Triclinic SbTeS2 from first principles

This crystal was modelled from AsTeS2 (P1) by replacing As by Sb.

How was it computed?
We optimised the atoms and lattice with plane-wave rVV10 in the DFT code. We then ran the hybrid HISS on the result.

Computing times, on virtual CPUs of a shared AMD EPYC server
Method | k-points | One run
rVV10 | 9×6×4 | 2 min on 1 CPU
HISS | 5×4×3 | 1.7 min on 2 CPUs
One run is the wall time to compute the 8-atom cell from scratch, at fixed geometry with those k-points, plus any analysis of its bands, orbitals and charges, which differs between methods.

Spin-orbit coupling is left out of the properties listed below, though the crystal holds Sb and Te. The formation energy's elemental references include the S8 molecule. HISS is a doubly range-separated hybrid on PBE, with exact exchange only at middle range. The geometry comes from the rVV10 functional, which tends to make lattice constants too large, by up to about 3%.

Where are the atoms?
The crystal is triclinic (P1). Its primitive cell in JSON:
{"lattice_angstrom": [[4.185, -0.2477, -0.0045], [-0.3576, 6.4461, 0.2863], [-2.0569, 0.4244, 8.453]], "species": ["S", "S", "S", "S", "Sb", "Sb", "Te", "Te"], "fractional": [[0.9849, 0.4644, 0.6998], [0.2017, 0.6859, 0.1032], [0.6151, 0.9344, 0.7862], [0.8428, 0.1554, 0.1905], [0.1707, 0.0566, 0.9915], [0.6251, 0.5608, 0.8905], [0.2022, 0.0326, 0.4512], [0.0297, 0.6025, 0.4168]]}

What is known of its stability?
At 0 K, rVV10 finds no imaginary vibration at the zone centre.

What does the calculation predict?
Property | Method and value
Band gap (eV) | rVV10 gives 0.16, HISS gives 1.06
Formation energy (eV/atom) | rVV10 gives −0.174
Volume per atom (Å³) | rVV10 gives 28.36
Highest phonon at Γ (cm⁻¹) | rVV10 gives 299

r2SCAN+D3(BJ) in a DFT program has no result, as its relaxation didn't settle in 14 steps. The hybrid HSE06+D3(BJ) in a DFT program has no result, as its relaxation didn't settle in 14 steps.